Relaxed structures: HfTiTe4

One point defect at a time was put into a sheet of HfTiTe4: Ti vacancy; Te vacancy (next to 2 Hf and 1 Ti); Hf vacancy. The perfect cell has 36 atoms. Its lattice was held, and the atoms relaxed.

A sheet of HfTiTe4, relaxed in PBEsol:
36
Lattice="-6.5788 11.2935 0 -6.5788 -11.2935 0 0 0 16.4483" pbc="T T F"
Te -4.45 -7.529 6.438
Te -4.45 -3.764 6.438
Te -11.029 0 6.438
Te -4.45 0 6.438
Te -4.45 3.764 6.438
Te -4.45 7.529 6.438
Te -7.623 -9.411 6.486
Te -7.623 -5.647 6.486
Te -7.623 -1.882 6.486
Te -7.623 1.882 6.486
Te -7.623 5.647 6.486
Te -7.623 9.411 6.486
Ti -6.579 -7.529 8.224
Hf -3.289 -5.647 8.224
Ti -6.579 -3.764 8.224
Hf -9.868 -1.882 8.224
Hf -3.289 -1.882 8.224
Ti -6.579 0 8.224
Ti 0 0 8.224
Hf -9.868 1.882 8.224
Hf -3.289 1.882 8.224
Ti -6.579 3.764 8.224
Hf -3.289 5.647 8.224
Ti -6.579 7.529 8.224
Te -5.534 -9.411 9.962
Te -8.708 -7.529 10.011
Te -5.534 -5.647 9.962
Te -8.708 -3.764 10.011
Te -5.534 -1.882 9.962
Te -8.708 0 10.011
Te -2.129 0 10.011
Te -5.534 1.882 9.962
Te -8.708 3.764 10.011
Te -5.534 5.647 9.962
Te -8.708 7.529 10.011
Te -5.534 9.411 9.962

A neutral Ti vacancy in a sheet of HfTiTe4, 36-atom cell, relaxed in PBEsol:
35
Lattice="-6.5788 11.2935 0 -6.5788 -11.2935 0 0 0 16.4483" pbc="T T F"
Te -4.45 -7.5 6.429
Te -4.428 0 6.447
Te -4.45 7.5 6.429
Te -7.59 -9.232 6.468
Te -7.636 -5.576 6.466
Te -4.431 -3.744 6.455
Te -7.669 -1.856 6.5
Te -7.669 1.856 6.5
Te -4.431 3.744 6.455
Te -7.636 5.576 6.466
Te -7.59 9.232 6.468
Te -11.309 0 6.574
Ti -6.579 -7.44 8.224
Hf -3.289 -5.647 8.224
Ti -6.579 -3.702 8.224
Hf -9.984 -1.845 8.231
Hf -3.173 -1.845 8.218
Ti -6.579 0 8.224
Hf -9.984 1.845 8.231
Hf -3.173 1.845 8.218
Ti -6.579 3.702 8.224
Hf -3.289 5.647 8.224
Ti -6.579 7.44 8.224
Te -5.489 -1.856 9.949
Te -1.848 0 9.874
Te -5.489 1.856 9.949
Te -5.568 -9.232 9.98
Te -8.708 -7.5 10.019
Te -5.521 -5.576 9.983
Te -8.727 -3.744 9.993
Te -8.73 0 10.001
Te -8.727 3.744 9.993
Te -5.521 5.576 9.983
Te -8.708 7.5 10.019
Te -5.568 9.232 9.98

A neutral Te vacancy (next to 2 Hf and 1 Ti) in a sheet of HfTiTe4, 36-atom cell, relaxed in PBEsol:
35
Lattice="-6.5788 11.2935 0 -6.5788 -11.2935 0 0 0 16.4483" pbc="T T F"
Te -4.541 -7.353 6.35
Te -4.541 7.353 6.35
Te -10.994 0 6.435
Te -4.226 0 6.361
Te -7.604 -9.385 6.511
Te -7.663 -5.612 6.522
Te -4.442 -3.723 6.48
Te -7.644 -1.808 6.535
Te -7.644 1.808 6.535
Te -4.442 3.723 6.48
Te -7.663 5.612 6.522
Te -7.604 9.385 6.511
Hf -10.037 -2.129 8.012
Ti -6.223 0 8.025
Hf -10.037 2.129 8.012
Ti -6.605 -3.693 8.241
Ti -13.095 0 8.227
Ti -6.605 3.693 8.241
Ti -6.644 -7.423 8.266
Hf -3.338 -5.567 8.291
Hf -3.182 -1.888 8.293
Hf -3.182 1.888 8.293
Hf -3.338 5.567 8.291
Ti -6.644 7.423 8.266
Te -12.044 -1.904 9.933
Te -5.545 -1.791 9.943
Te -5.545 1.791 9.943
Te -12.044 1.904 9.933
Te -5.581 -5.571 10.01
Te -8.782 -3.675 9.979
Te -8.782 3.675 9.979
Te -5.581 5.571 10.01
Te -8.7 -7.515 10.108
Te -2.043 0 10.062
Te -8.7 7.515 10.108

A neutral Hf vacancy in a sheet of HfTiTe4, 36-atom cell, relaxed in PBEsol:
35
Lattice="-6.5788 11.2935 0 -6.5788 -11.2935 0 0 0 16.4483" pbc="T T F"
Te -4.399 -0.016 6.422
Te -4.399 3.78 6.422
Te -7.651 -9.411 6.49
Te -7.603 -5.657 6.496
Te -4.441 -3.85 6.461
Te -7.616 -1.876 6.481
Te -7.551 1.882 6.525
Te -7.616 5.641 6.481
Te -4.441 7.614 6.461
Te -7.603 9.421 6.496
Te -11.055 0.201 6.553
Te -11.055 3.563 6.553
Hf -9.868 -5.587 8.224
Ti -6.579 -3.764 8.224
Hf -3.289 -1.942 8.224
Hf -9.868 -1.695 8.224
Ti -6.566 0.032 8.177
Hf -3.289 1.882 8.224
Ti -6.566 3.733 8.177
Hf -9.868 5.459 8.224
Ti -6.579 7.529 8.224
Ti -6.592 -11.262 8.271
Ti -6.592 -7.561 8.271
Te -5.606 -9.411 9.923
Te -8.682 0.201 9.895
Te -8.682 3.563 9.895
Te -8.759 -7.513 10.026
Te -5.542 -5.653 9.967
Te -8.717 -3.679 9.988
Te -5.555 -1.872 9.952
Te -2.18 -0.016 10.026
Te -5.507 1.882 9.958
Te -5.555 5.637 9.952
Te -8.717 7.444 9.988
Te -5.542 9.417 9.967
